Relaxed structures: Zr4NiZn3

In Zr4NiZn3, one Zn atom in 12 (site 2 of 2) was replaced by Cu, Cd or Hg. All runs used one cell of 32 atoms, in which the atoms and the lattice relaxed.

Zr4NiZn3 (P4/mmm), relaxed in PBEsol:
{"group": "P4/mmm", "cell": {"a": 3.248, "c": 13.149}, "sites": [["Ni", "1c", 0.5, 0.5, 0], ["Zn", "1d", 0.5, 0.5, 0.5], ["Zn", "2h", 0.5, 0.5, 0.2449], ["Zr", "2g", 0, 0, 0.1168], ["Zr", "2g", 0, 0, 0.372]]}

Zr4NiZn3 (P4/mmm), relaxed in HSE06:
{"group": "P4/mmm", "cell": {"a": 3.292, "c": 13.222}, "sites": [["Ni", "1c", 0.5, 0.5, 0], ["Zn", "1d", 0.5, 0.5, 0.5], ["Zn", "2h", 0.5, 0.5, 0.2449], ["Zr", "2g", 0, 0, 0.1164], ["Zr", "2g", 0, 0, 0.372]]}

Zr4NiZn3 (P4/mmm), relaxed in HSE12s:
{"group": "P4/mmm", "cell": {"a": 3.29, "c": 13.302}, "sites": [["Ni", "1c", 0.5, 0.5, 0], ["Zn", "1d", 0.5, 0.5, 0.5], ["Zn", "2h", 0.5, 0.5, 0.2446], ["Zr", "2g", 0, 0, 0.1162], ["Zr", "2g", 0, 0, 0.3719]]}

Cu substituting for Zn (site 2 of 2) in Zr4NiZn3 (P4/mmm), 1 in 12, relaxed in r2SCAN:
{"group": "I4mm", "cell": {"a": 6.553, "c": 26.462}, "sites": [["Cu", "2a", 0, 0, 0.3766], ["Ni", "2a", 0, 0, 0.2456], ["Ni", "2a", 0, 0, 0.7538], ["Ni", "4b", 0, 0.5, 0.25], ["Zn", "2a", 0, 0, 0.129], ["Zn", "2a", 0, 0, 0.4994], ["Zn", "2a", 0, 0, 0.6262], ["Zn", "2a", 0, 0, 0.8713], ["Zn", "2a", 0, 0, 0.9991], ["Zn", "4b", 0, 0.5, 0.1275], ["Zn", "4b", 0, 0.5, 0.3726], ["Zn", "4b", 0, 0.5, 0.4996], ["Zr", "8c", 0.2464, 0.2464, 0.3092], ["Zr", "8c", 0.2485, 0.2485, 0.6917], ["Zr", "8c", 0.2491, 0.2491, 0.0636], ["Zr", "8c", 0.2495, 0.2495, 0.4354]]}

Cu substituting for Zn (site 2 of 2) in Zr4NiZn3 (P4/mmm), 1 in 12, relaxed in PBEsol:
{"group": "I4mm", "cell": {"a": 6.484, "c": 26.287}, "sites": [["Cu", "2a", 0, 0, 0.3761], ["Ni", "2a", 0, 0, 0.2465], ["Ni", "2a", 0, 0, 0.7533], ["Ni", "4b", 0, 0.5, 0.2501], ["Zn", "2a", 0, 0, 0.129], ["Zn", "2a", 0, 0, 0.4994], ["Zn", "2a", 0, 0, 0.6264], ["Zn", "2a", 0, 0, 0.8714], ["Zn", "2a", 0, 0, 0.9989], ["Zn", "4b", 0, 0.5, 0.1276], ["Zn", "4b", 0, 0.5, 0.3725], ["Zn", "4b", 0, 0.5, 0.4995], ["Zr", "8c", 0.2465, 0.2465, 0.3091], ["Zr", "8c", 0.2484, 0.2484, 0.6919], ["Zr", "8c", 0.249, 0.249, 0.0637], ["Zr", "8c", 0.2493, 0.2493, 0.4353]]}

Cu substituting for Zn (site 2 of 2) in Zr4NiZn3 (P4/mmm), 1 in 12, relaxed in HSE06 (doubtful: the cells may differ in a second way, such as a distortion that only some of them made, so their differences needn't come from the stated change):
{"group": "I4mm", "cell": {"a": 6.529, "c": 26.93}, "sites": [["Cu", "2a", 0, 0, 0.3766], ["Ni", "2a", 0, 0, 0.2437], ["Ni", "2a", 0, 0, 0.7669], ["Ni", "4b", 0, 0.5, 0.2615], ["Zn", "2a", 0, 0, 0.1279], ["Zn", "2a", 0, 0, 0.4983], ["Zn", "2a", 0, 0, 0.6257], ["Zn", "2a", 0, 0, 0.8702], ["Zn", "2a", 0, 0, 0.9983], ["Zn", "4b", 0, 0.5, 0.1263], ["Zn", "4b", 0, 0.5, 0.3714], ["Zn", "4b", 0, 0.5, 0.4986], ["Zr", "8c", 0.2465, 0.2465, 0.6899], ["Zr", "8c", 0.247, 0.247, 0.3081], ["Zr", "8c", 0.2493, 0.2493, 0.0619], ["Zr", "8c", 0.2498, 0.2498, 0.4344]]}

Cd substituting for Zn (site 2 of 2) in Zr4NiZn3 (P4/mmm), 1 in 12, relaxed in r2SCAN:
{"group": "I4mm", "cell": {"a": 6.577, "c": 26.677}, "sites": [["Cd", "2a", 0, 0, 0.3725], ["Ni", "2a", 0, 0, 0.2495], ["Ni", "2a", 0, 0, 0.7441], ["Ni", "4b", 0, 0.5, 0.2476], ["Zn", "2a", 0, 0, 0.0033], ["Zn", "2a", 0, 0, 0.1264], ["Zn", "2a", 0, 0, 0.4997], ["Zn", "2a", 0, 0, 0.629], ["Zn", "2a", 0, 0, 0.8731], ["Zn", "4b", 0, 0.5, 0.0015], ["Zn", "4b", 0, 0.5, 0.1276], ["Zn", "4b", 0, 0.5, 0.3728], ["Zr", "8c", 0.2449, 0.2449, 0.8068], ["Zr", "8c", 0.2458, 0.2458, 0.9383], ["Zr", "8c", 0.2484, 0.2484, 0.1909], ["Zr", "8c", 0.2484, 0.2484, 0.5649]]}

Cd substituting for Zn (site 2 of 2) in Zr4NiZn3 (P4/mmm), 1 in 12, relaxed in PBEsol:
{"group": "I4mm", "cell": {"a": 6.494, "c": 26.613}, "sites": [["Cd", "2a", 0, 0, 0.3723], ["Ni", "2a", 0, 0, 0.2501], ["Ni", "2a", 0, 0, 0.7441], ["Ni", "4b", 0, 0.5, 0.2478], ["Zn", "2a", 0, 0, 0.0035], ["Zn", "2a", 0, 0, 0.1263], ["Zn", "2a", 0, 0, 0.4997], ["Zn", "2a", 0, 0, 0.6292], ["Zn", "2a", 0, 0, 0.8729], ["Zn", "4b", 0, 0.5, 0.0016], ["Zn", "4b", 0, 0.5, 0.1276], ["Zn", "4b", 0, 0.5, 0.3726], ["Zr", "8c", 0.2448, 0.2448, 0.8065], ["Zr", "8c", 0.2456, 0.2456, 0.9383], ["Zr", "8c", 0.2479, 0.2479, 0.1909], ["Zr", "8c", 0.2481, 0.2481, 0.565]]}

Cd substituting for Zn (site 2 of 2) in Zr4NiZn3 (P4/mmm), 1 in 12, relaxed in HSE06 (doubtful: the cells may differ in a second way, such as a distortion that only some of them made, so their differences needn't come from the stated change):
{"group": "I4mm", "cell": {"a": 6.542, "c": 27.223}, "sites": [["Cd", "2a", 0, 0, 0.3734], ["Ni", "2a", 0, 0, 0.2516], ["Ni", "2a", 0, 0, 0.7328], ["Ni", "4b", 0, 0.5, 0.2372], ["Zn", "2a", 0, 0, 0.0038], ["Zn", "2a", 0, 0, 0.1256], ["Zn", "2a", 0, 0, 0.5006], ["Zn", "2a", 0, 0, 0.6303], ["Zn", "2a", 0, 0, 0.8736], ["Zn", "4b", 0, 0.5, 0.0023], ["Zn", "4b", 0, 0.5, 0.1288], ["Zn", "4b", 0, 0.5, 0.3733], ["Zr", "8c", 0.2429, 0.2429, 0.8085], ["Zr", "8c", 0.2462, 0.2462, 0.9398], ["Zr", "8c", 0.2479, 0.2479, 0.5658], ["Zr", "8c", 0.2484, 0.2484, 0.1922]]}

Hg substituting for Zn (site 2 of 2) in Zr4NiZn3 (P4/mmm), 1 in 12, relaxed in r2SCAN:
{"group": "I4mm", "cell": {"a": 6.571, "c": 26.752}, "sites": [["Hg", "2a", 0, 0, 0.3743], ["Ni", "2a", 0, 0, 0.2438], ["Ni", "2a", 0, 0, 0.748], ["Ni", "4b", 0, 0.5, 0.2465], ["Zn", "2a", 0, 0, 0.0033], ["Zn", "2a", 0, 0, 0.128], ["Zn", "2a", 0, 0, 0.5007], ["Zn", "2a", 0, 0, 0.6275], ["Zn", "2a", 0, 0, 0.8721], ["Zn", "4b", 0, 0.5, 0.0017], ["Zn", "4b", 0, 0.5, 0.1277], ["Zn", "4b", 0, 0.5, 0.3728], ["Zr", "8c", 0.2449, 0.2449, 0.9386], ["Zr", "8c", 0.247, 0.247, 0.8067], ["Zr", "8c", 0.2496, 0.2496, 0.5651], ["Zr", "8c", 0.2498, 0.2498, 0.1909]]}

Hg substituting for Zn (site 2 of 2) in Zr4NiZn3 (P4/mmm), 1 in 12, relaxed in PBEsol:
{"group": "I4mm", "cell": {"a": 6.479, "c": 26.763}, "sites": [["Hg", "2a", 0, 0, 0.3735], ["Ni", "2a", 0, 0, 0.2462], ["Ni", "2a", 0, 0, 0.7459], ["Ni", "4b", 0, 0.5, 0.2468], ["Zn", "2a", 0, 0, 0.0036], ["Zn", "2a", 0, 0, 0.1274], ["Zn", "2a", 0, 0, 0.5006], ["Zn", "2a", 0, 0, 0.6283], ["Zn", "2a", 0, 0, 0.8722], ["Zn", "4b", 0, 0.5, 0.0019], ["Zn", "4b", 0, 0.5, 0.1278], ["Zn", "4b", 0, 0.5, 0.3725], ["Zr", "8c", 0.245, 0.245, 0.9386], ["Zr", "8c", 0.2463, 0.2463, 0.8063], ["Zr", "8c", 0.249, 0.249, 0.5653], ["Zr", "8c", 0.2491, 0.2491, 0.1909]]}

Hg substituting for Zn (site 2 of 2) in Zr4NiZn3 (P4/mmm), 1 in 12, relaxed in HSE06 (doubtful: the cells may differ in a second way, such as a distortion that only some of them made, so their differences needn't come from the stated change):
{"group": "I4mm", "cell": {"a": 6.556, "c": 27.162}, "sites": [["Hg", "2a", 0, 0, 0.3762], ["Ni", "2a", 0, 0, 0.2347], ["Ni", "2a", 0, 0, 0.7643], ["Ni", "4b", 0, 0.5, 0.236], ["Zn", "2a", 0, 0, 0.0034], ["Zn", "2a", 0, 0, 0.1297], ["Zn", "2a", 0, 0, 0.5012], ["Zn", "2a", 0, 0, 0.6264], ["Zn", "2a", 0, 0, 0.8708], ["Zn", "4b", 0, 0.5, 0.0021], ["Zn", "4b", 0, 0.5, 0.1282], ["Zn", "4b", 0, 0.5, 0.3728], ["Zr", "8c", 0.244, 0.244, 0.9396], ["Zr", "8c", 0.2463, 0.2463, 0.6914], ["Zr", "8c", 0.2494, 0.2494, 0.0653], ["Zr", "8c", 0.2499, 0.2499, 0.3075]]}

Hg substituting for Zn (site 2 of 2) in Zr4NiZn3 (P4/mmm), 1 in 12, relaxed in HSE12s (doubtful: the cells may differ in a second way, such as a distortion that only some of them made, so their differences needn't come from the stated change):
{"group": "I4mm", "cell": {"a": 6.562, "c": 27.235}, "sites": [["Hg", "2a", 0, 0, 0.3752], ["Ni", "2a", 0, 0, 0.2338], ["Ni", "2a", 0, 0, 0.7639], ["Ni", "4b", 0, 0.5, 0.2357], ["Zn", "2a", 0, 0, 0.0033], ["Zn", "2a", 0, 0, 0.1299], ["Zn", "2a", 0, 0, 0.5015], ["Zn", "2a", 0, 0, 0.6264], ["Zn", "2a", 0, 0, 0.8711], ["Zn", "4b", 0, 0.5, 0.0022], ["Zn", "4b", 0, 0.5, 0.1285], ["Zn", "4b", 0, 0.5, 0.3728], ["Zr", "8c", 0.2447, 0.2447, 0.9395], ["Zr", "8c", 0.2468, 0.2468, 0.6917], ["Zr", "8c", 0.2492, 0.2492, 0.0655], ["Zr", "8c", 0.2496, 0.2496, 0.8074]]}
